Relaxed structures: TiPt2Se3Te3

Biaxial strain was applied to TiPt2Se3Te3 in the (0001) plane. Positive strain is tensile. Indices refer to the conventional cell of the ordered crystal (P31m). The atoms and the rest of the lattice relaxed, so that the only stress is the imposed one.

TiPt2Se3Te3 (P31m), unstable to distortion according to a learned potential, relaxed in rev-vdW-DF2 (VASP):
{"group": "P31m", "cell": {"a": 6.635, "c": 5.659}, "sites": [["Pt", "2b", "1/3", "2/3", 0.0011], ["Se", "3c", 0, 0.6621, 0.7519], ["Te", "3c", 0, 0.3293, 0.2649], ["Ti", "1a", 0, 0, 0.9474]]}

TiPt2Se3Te3 (P31m), -1.2% biaxial strain in the (0001) plane, relaxed in r2SCAN+D3(BJ) (VASP):
{"group": "P31m", "cell": {"a": 6.466, "c": 6.15}, "sites": [["Pt", "2b", "1/3", "2/3", 0.0003], ["Se", "3c", 0, 0.6596, 0.7656], ["Te", "3c", 0, 0.3344, 0.2501], ["Ti", "1a", 0, 0, 0.9523]]}

TiPt2Se3Te3 (P31m), -1.2% biaxial strain in the (0001) plane, relaxed in rev-vdW-DF2 (VASP):
{"group": "P31m", "cell": {"a": 6.556, "c": 5.811}, "sites": [["Pt", "2b", "1/3", "2/3", 0.0006], ["Se", "3c", 0, 0.6619, 0.7536], ["Te", "3c", 0, 0.3302, 0.2628], ["Ti", "1a", 0, 0, 0.9496]]}

TiPt2Se3Te3 (P31m), +1.2% biaxial strain in the (0001) plane, relaxed in r2SCAN+D3(BJ) (VASP):
{"group": "P31m", "cell": {"a": 6.623, "c": 5.843}, "sites": [["Pt", "2b", "1/3", "2/3", 0.0006], ["Se", "3c", 0, 0.6607, 0.7627], ["Te", "3c", 0, 0.3337, 0.2537], ["Ti", "1a", 0, 0, 0.9495]]}

TiPt2Se3Te3 (P31m), +1.2% biaxial strain in the (0001) plane, relaxed in rev-vdW-DF2 (VASP):
{"group": "P31m", "cell": {"a": 6.715, "c": 5.538}, "sites": [["Pt", "2b", "1/3", "2/3", 0.0016], ["Se", "3c", 0, 0.6621, 0.7515], ["Te", "3c", 0, 0.3287, 0.2659], ["Ti", "1a", 0, 0, 0.9448]]}

TiPt2Se3Te3 (P31m), +2.4% biaxial strain in the (0001) plane, relaxed in r2SCAN+D3(BJ) (VASP):
{"group": "P31m", "cell": {"a": 6.701, "c": 5.682}, "sites": [["Pt", "2b", "1/3", "2/3", 0.0009], ["Se", "3c", 0, 0.6612, 0.7607], ["Te", "3c", 0, 0.3331, 0.2562], ["Ti", "1a", 0, 0, 0.9476]]}

TiPt2Se3Te3 (P31m), +2.4% biaxial strain in the (0001) plane, relaxed in rev-vdW-DF2 (VASP):
{"group": "P31m", "cell": {"a": 6.795, "c": 5.431}, "sites": [["Pt", "2b", "1/3", "2/3", 0.0022], ["Se", "3c", 0, 0.6618, 0.7519], ["Te", "3c", 0, 0.3282, 0.2662], ["Ti", "1a", 0, 0, 0.9413]]}

TiPt2Se3Te3 (P31m), +2.4% biaxial strain in the (0001) plane, other dimensions held, relaxed in r2SCAN+D3(BJ) (VASP):
{"group": "P31m", "cell": {"a": 6.701, "c": 6.01}, "sites": [["Pt", "2b", "1/3", "2/3", 0.0008], ["Se", "3c", 0, 0.6599, 0.7724], ["Te", "3c", 0, 0.3353, 0.2441], ["Ti", "1a", 0, 0, 0.9488]]}

TiPt2Se3Te3 (P31m), +2.4% biaxial strain in the (0001) plane, other dimensions held, relaxed in rev-vdW-DF2 (VASP):
{"group": "P31m", "cell": {"a": 6.795, "c": 5.659}, "sites": [["Pt", "2b", "1/3", "2/3", 0.0017], ["Se", "3c", 0, 0.6616, 0.76], ["Te", "3c", 0, 0.3307, 0.2576], ["Ti", "1a", 0, 0, 0.9436]]}
